Relaxed structures: HfTa3C4

Biaxial strain was applied to HfTa3C4 in the (111) plane. Positive strain is tensile. The atoms and the rest of the lattice relaxed, so that the only stress is the imposed one.

HfTa3C4 (Pm-3m), relaxed in RPBE (GPAW):
{"group": "Pm-3m", "cell": {"a": 4.539}, "sites": [["C", "1b", 0.5, 0.5, 0.5], ["C", "3d", 0, 0, 0.5], ["Hf", "1a", 0, 0, 0], ["Ta", "3c", 0, 0.5, 0.5]]}

HfTa3C4 (Pm-3m), +1% biaxial strain in the (111) plane, relaxed in PBE (our DFT code):
{"group": "R-3m", "cell": {"a": 6.446, "c": 7.764}, "sites": [["C", "3b", 0, 0, 0.5], ["C", "9d", 0, 0.5, 0.5], ["Hf", "3a", 0, 0, 0], ["Ta", "9e", 0, 0.5, 0]]}

HfTa3C4 (Pm-3m), +1% biaxial strain in the (111) plane, relaxed in RPBE (GPAW):
{"group": "R-3m", "cell": {"a": 6.484, "c": 7.809}, "sites": [["C", "3b", 0, 0, 0.5], ["C", "9d", 0, 0.5, 0.5], ["Hf", "3a", 0, 0, 0], ["Ta", "9e", 0, 0.5, 0]]}

HfTa3C4 (Pm-3m), +2% biaxial strain in the (111) plane, relaxed in PBE (our DFT code):
{"group": "R-3m", "cell": {"a": 6.51, "c": 7.713}, "sites": [["C", "3b", 0, 0, 0.5], ["C", "9d", 0, 0.5, 0.5], ["Hf", "3a", 0, 0, 0], ["Ta", "9e", 0, 0.5, 0]]}

HfTa3C4 (Pm-3m), +2% biaxial strain in the (111) plane, relaxed in RPBE (GPAW):
{"group": "R-3m", "cell": {"a": 6.548, "c": 7.759}, "sites": [["C", "3b", 0, 0, 0.5], ["C", "9d", 0, 0.5, 0.5], ["Hf", "3a", 0, 0, 0], ["Ta", "9e", 0, 0.5, 0]]}

HfTa3C4 (Pm-3m), +3% biaxial strain in the (111) plane, relaxed in PBE (our DFT code):
{"group": "R-3m", "cell": {"a": 6.574, "c": 7.664}, "sites": [["C", "3b", 0, 0, 0.5], ["C", "9d", 0, 0.5, 0.5], ["Hf", "3a", 0, 0, 0], ["Ta", "9e", 0, 0.5, 0]]}

HfTa3C4 (Pm-3m), +3% biaxial strain in the (111) plane, relaxed in RPBE (GPAW):
{"group": "R-3m", "cell": {"a": 6.612, "c": 7.71}, "sites": [["C", "3b", 0, 0, 0.5], ["C", "9d", 0, 0.5, 0.5], ["Hf", "3a", 0, 0, 0], ["Ta", "9e", 0, 0.5, 0]]}

HfTa3C4 (Pm-3m), +3% biaxial strain in the (111) plane, relaxed in r2SCAN (our DFT code):
{"group": "R-3m", "cell": {"a": 6.555, "c": 7.648}, "sites": [["C", "3b", 0, 0, 0.5], ["C", "9d", 0, 0.5, 0.5], ["Hf", "3a", 0, 0, 0], ["Ta", "9e", 0, 0.5, 0]]}

HfTa3C4 (Pm-3m), +3% biaxial strain in the (111) plane, other dimensions held, relaxed in PBE (our DFT code):
{"group": "R-3m", "cell": {"a": 6.574, "c": 7.817}, "sites": [["C", "3b", 0, 0, 0.5], ["C", "9d", 0, 0.5, 0.5], ["Hf", "3a", 0, 0, 0], ["Ta", "9e", 0, 0.5, 0]]}

HfTa3C4 (Pm-3m), +3% biaxial strain in the (111) plane, other dimensions held, relaxed in RPBE (GPAW):
{"group": "R-3m", "cell": {"a": 6.612, "c": 7.862}, "sites": [["C", "3b", 0, 0, 0.5], ["C", "9d", 0, 0.5, 0.5], ["Hf", "3a", 0, 0, 0], ["Ta", "9e", 0, 0.5, 0]]}
